Tm2FeC4 (Ibam)

The starting structure is Materials Project mp-7085.

Method
VASP relaxed the atoms and the lattice in PBE, with PBE PAW potentials (C, Fe_pv, Tm_3), a 520 eV cutoff, Gaussian smearing of 0.1 eV and 6×6×6 k-points along the computed cell's own vectors. The spins are collinear and spin–orbit coupling is left out, so no moment has an orbital part. An atom's moment is the part within a sphere round it, so the atoms' moments needn't add up to the cell's.

Computing times, on virtual CPUs of a shared server
Method | k-points | Work | Runs | Total CPU time
PBE (VASP) | 6×6×6 | 1 cell of 14 atoms, relaxed | 5 | 3.4 h
A total includes any relaxation, mostly from another method's geometry, and further runs for band edges, spin states, other properties or references, whose cells and meshes can differ.

The 4f electrons of Tm are frozen in the core, as in Tm³⁺, so no computed moment includes theirs. By Hund's rules the free ion has 7 μB, from spin and orbit together, and a crystal's field can lower that. The PBE formation energy is against the pure elements, each relaxed by the same method, and has no fitted corrections. In a test on known compounds, such values lay typically 0.05 eV per atom from measured enthalpies, and over 0.18 in one case of ten. It doesn't show whether the crystal is stable against other compounds.

Structure
The crystal is orthorhombic (Ibam). Its 14-atom cell in POSCAR format:
Tm2FeC4
1.0
-3.7194 4.7116 2.4858
3.7194 -4.7116 2.4858
3.7194 4.7116 -2.4858
C Fe Tm
8 2 4
Direct
0.9218 0.8336 0.7554
0.0782 0.1664 0.2446
0.5782 0.3336 0.9118
0.4218 0.6664 0.0882
0.8703 0.6604 0.5307
0.1297 0.3396 0.4693
0.3703 0.8396 0.2098
0.6297 0.1604 0.7902
0.75 0.75 0
0.25 0.25 0
0.6446 0.8451 0.4898
0.3554 0.1549 0.5102
0.8554 0.3451 0.2005
0.1446 0.6549 0.7995

Spin moments in μB, without the 4f electrons of Tm, in the same order of atoms:
PBE: 0.00 0.00 0.00 0.00 0.00 0.00 0.00 0.00 0.00 0.00 0.00 0.00 0.00 0.00

Results
Net spin moment of the 14-atom cell, without the 4f electrons of Tm: PBE gives 0.00 μB
Formation energy: PBE gives −0.323 eV/atom
Volume: PBE gives 12.45 Å³ per atom

In PBE the state given has no atom with a moment of 0.1 μB or more, and no gap or one of under 0.1 eV. Its spins started with sizes of 3 μB on Fe. The crystal was first relaxed from a start with parallel spins, and two other patterns of signs were then tried at that geometry. Both ended with much the same moments as the first. An order that wasn't tried may lie lower. The relaxation kept the symmetry of the atoms and their starting spins. Any distortions of under 0.02 Å were then averaged out.